Computed properties of ZrSn2S2Se4 (C2/m)

The starting structure is that of SnSe2 (P-3m1), with 1/3 of the Sn replaced by Zr and 1/3 of the Se replaced by S in one ordered arrangement.

How was it computed?
Structure relaxed by r2SCAN+D3(BJ) in a DFT program. Relaxed separately: the hybrid HSE06+D3(BJ) and rVV10.

Computing times, on virtual CPUs of a shared AMD EPYC server
Method | k-points | One run
r2SCAN+D3(BJ) | 7×7×3 | 95 s on 1 CPU
rVV10 | 7×7×3 | 57 s on 1 CPU
r2SCAN+rVV10+SOC | 7×7×3 | 1.8 min on 2 CPUs
HISS | 4×4×2 | 50 s on 2 CPUs
HSE06+D3(BJ) | 4×4×2 | 79 s on 1 CPU
One run is the wall time to compute the 9-atom cell from scratch, at fixed geometry with those k-points, plus any analysis of its bands, orbitals and charges, which differs between methods. Semilocal runs correct the energies, forces and stresses of HSE06+D3(BJ) for a coarse k-mesh, and a single run's time leaves them out.

The formation energy's elemental references include the S8 molecule. HSE06+D3(BJ): In tests on layered crystals, this functional made a layer's own lattice about 1% too small, and put the layers about 3% too close. The HSE06+D3(BJ) k-mesh is coarse, which can put its gap about 0.05 eV off.

Where are the atoms?
The crystal is monoclinic (C2/m). Its primitive cell in POSCAR format:
ZrSn2S2Se4
1.0
0 -3.7564 0
-7.0672 1.8782 -0.1582
2.4494 0 -8.4941
S Se Zr Sn
2 4 1 2
Direct
0.8542 0.7084 0.9771
0.1458 0.2916 0.0229
0.5273 0.0545 0.2975
0.8028 0.6055 0.3653
0.1972 0.3945 0.6347
0.4727 0.9455 0.7025
0 0 0.5
0.3309 0.6618 0.164
0.6691 0.3382 0.836

Zr has 6 Se at 2.69 to 2.74 Å; Sn has 3 S at 2.58 to 2.60 and 3 Se at 2.69 to 2.72 Å.

What is known of its stability?
At 0 K, r2SCAN+D3(BJ) finds no imaginary vibration at the zone centre.

What does the calculation predict?
Property | r2SCAN+D3(BJ) | HSE06+D3(BJ) | rVV10
Band gap (eV) | 0.54 | 0.84 | 0.00
Formation energy (eV/atom) | −0.825 | −0.820 | −0.658
Volume per atom (Å³) | 25.22 | 23.62 | 25.86
Bulk modulus (GPa) | n/a | n/a | 33
Harmonic-mean electron mass (m_e) | 0.850 | 0.770 | n/a
Harmonic-mean hole mass (m_e) | n/a | 0.37 | n/a

In r2SCAN+D3(BJ) the valence edge is mainly Se p; the conduction edge is mainly Zr d, Sn s and S p. The hybrid HISS in a DFT program disagrees on the band gap, giving 1.19 eV.